Relaxed structures: InGa3O6

In InGa3O6, one Ga atom in 12 (site 1 of 3) was replaced by Mg or Ge. All runs used one cell of 40 atoms, in which the atoms and the lattice relaxed.

Mg substituting for Ga (site 1 of 3) in InGa3O6 (R3), 1 in 12, relaxed in PBEsol (VASP):
{"group": "R3", "cell": {"a": 10.281, "c": 13.76}, "sites": [["Ga", "3a", 0, 0, 0.1476], ["Ga", "3a", 0, 0, 0.853], ["Ga", "9b", 0.1657, 0.8305, 0.1849], ["Ga", "9b", 0.1657, 0.8318, 0.4785], ["Ga", "9b", 0.1666, 0.8324, 0.6906], ["In", "3a", 0, 0, 0.6373], ["In", "9b", 0.1672, 0.3372, 0.9713], ["Mg", "3a", 0, 0, 0.3576], ["O", "9b", 0.0016, 0.3431, 0.752], ["O", "9b", 0.0042, 0.847, 0.7538], ["O", "9b", 0.0074, 0.8311, 0.0861], ["O", "9b", 0.0136, 0.651, 0.2512], ["O", "9b", 0.015, 0.1966, 0.5818], ["O", "9b", 0.0195, 0.1567, 0.2464], ["O", "9b", 0.1645, 0.6816, 0.0902], ["O", "9b", 0.1807, 0.4858, 0.5815]]}

Ge substituting for Ga (site 1 of 3) in InGa3O6 (R3), 1 in 12, relaxed in PBEsol (VASP):
{"group": "R3", "cell": {"a": 10.318, "c": 13.726}, "sites": [["Ga", "3a", 0, 0, 0.1415], ["Ga", "3a", 0, 0, 0.8519], ["Ga", "9b", 0.0005, 0.4995, 0.1464], ["Ga", "9b", 0.0016, 0.4999, 0.3585], ["Ga", "9b", 0.002, 0.4991, 0.8539], ["Ge", "3a", 0, 0, 0.3534], ["In", "3a", 0, 0, 0.6368], ["In", "9b", 0.0044, 0.5038, 0.6361], ["O", "9b", 0.0023, 0.8448, 0.7538], ["O", "9b", 0.004, 0.3477, 0.755], ["O", "9b", 0.01, 0.8294, 0.0877], ["O", "9b", 0.0118, 0.1477, 0.2508], ["O", "9b", 0.0127, 0.6979, 0.5806], ["O", "9b", 0.0137, 0.1971, 0.5828], ["O", "9b", 0.1682, 0.1586, 0.4168], ["O", "9b", 0.1811, 0.0322, 0.9164]]}
